Computed properties of V4Si3GeS4 (I-42m)

V4Si3GeS4 was built from NbSiSe (P4/nmm) by replacing 25% of the Si by Ge in an ordered pattern, then replacing Se by S, then replacing Nb by V.

Method
The geometry is from r2SCAN+rVV10 (our DFT code, 500 eV cutoff) under symmetry constraints. Single-point runs followed with TM (VASP) and LDA (VASP). Values from rVV10 (our DFT code) follow a separate relaxation.

Computing times, on virtual CPUs of a shared AMD EPYC server
Method | k-points | One run
r2SCAN+rVV10 (our DFT code) | 6×6×6 | 68 s on 1 CPU
rVV10 (our DFT code) | 6×6×6 | 35 s on 1 CPU
LDA (VASP) | 6×6×6 | not given
TM (VASP) | 6×6×6 | not given
SCAN (VASP) | 6×6×6 | not given
HSE06 (VASP) | 4×4×4 | not given
PBEsol+DMFT (w2dynamics) | 8×8×8 | not given
One run is the wall time to compute the 12-atom cell from scratch, at fixed geometry with those k-points, plus any analysis of its bands, orbitals and charges, which differs between methods. DMFT's k-points and times are for primitive cells, which can have fewer atoms, and one run covers its bands and all the iterations of its loop.

Bulk V4Si3GeS4 was computed without spin, since parallel spins gain little or nothing in it. At its relaxed geometry under rVV10, an antiparallel start keeps its moments and ends about 15 meV per magnetic atom lower, which may be the k-mesh's error, so whether it is magnetic is left open. The formation energy's elemental references include the S8 molecule. TM is Tao and Mo's meta-GGA, which comes from an expansion of the density matrix. The density of states is a broadened average over interpolated bands, and can be 20% or more from the value at the Fermi level itself.

Properties
Property | Method and value
Formation energy (eV/atom) | r2SCAN+rVV10 gives −0.597, rVV10 gives −0.457
Volume per atom (Å³) | r2SCAN+rVV10 gives 13.83, rVV10 gives 14.44
Bulk modulus (GPa) | rVV10 gives 132
Density of states within 0.4 eV of E_F (states/eV per atom) | r2SCAN+rVV10 gives 0.55, rVV10 gives 0.72, TM gives 0.60, LDA gives 0.67
Shear modulus (GPa) | rVV10 gives 71
Debye temperature from elasticity (K) | rVV10 gives 529

It has no band gap in r2SCAN+rVV10, and the states at the Fermi level are mainly V d. Dynamical mean-field theory (PBEsol+DMFT in w2dynamics; U = 4.9 eV and J = 0.64 eV on V d; a static U of 3 eV on S p) describes the paramagnet at 600 K. Such results depend on U and J, and some true Mott insulators stay metals. The paramagnet is a Fermi liquid. It has a mass enhancement of 1.5 and no large unscreened d moment.

Stability
At 0 K, r2SCAN+rVV10 finds no imaginary vibration at the zone centre.

Structure
The crystal is tetragonal (I-42m). Its primitive cell in extended XYZ format, in Å:
12
Lattice="-3.399 3.399 0 -3.399 -3.399 0 3.399 0 7.1838" pbc="T T T"
Ge 0 0 0
Si -3.399 0 0
Si -1.699 -1.699 0
Si -1.699 1.699 0
S 1.786 0 4.484
S -1.786 0 4.484
S -3.399 -1.786 2.7
S -3.399 1.786 2.7
V -4.969 0 1.922
V -1.829 0 1.922
V 0 1.57 5.262
V 0 -1.57 5.262